Relaxed structures: NbN

Films of NbN with (11-20) faces were cut to different thicknesses. Each has the bulk's composition, and bare surfaces. The in-plane lattice was held at the bulk's, and all atoms relaxed.

The (11-20) surface of NbN (P-6m2), 13.2 Å film, relaxed in PBEsol (Quantum ESPRESSO):
18
Lattice="5.0838 0 0 0 2.8575 0 0 0 24.7346" pbc="T T F"
Nb 2.637 1.429 6.588
N 4.1 0 6.66
Nb 5.077 1.429 7.939
N 1.683 0 7.955
N 4.256 0 9.437
Nb 2.55 1.429 9.434
N 1.706 0 10.899
Nb 0.013 1.429 10.898
N 4.243 0 12.367
Nb 2.553 1.429 12.367
N 1.706 0 13.836
Nb 0.013 1.429 13.837
N 4.256 0 15.297
Nb 2.55 1.429 15.301
N 1.683 0 16.78
Nb 5.077 1.429 16.796
N 4.1 0 18.075
Nb 2.637 1.429 18.146
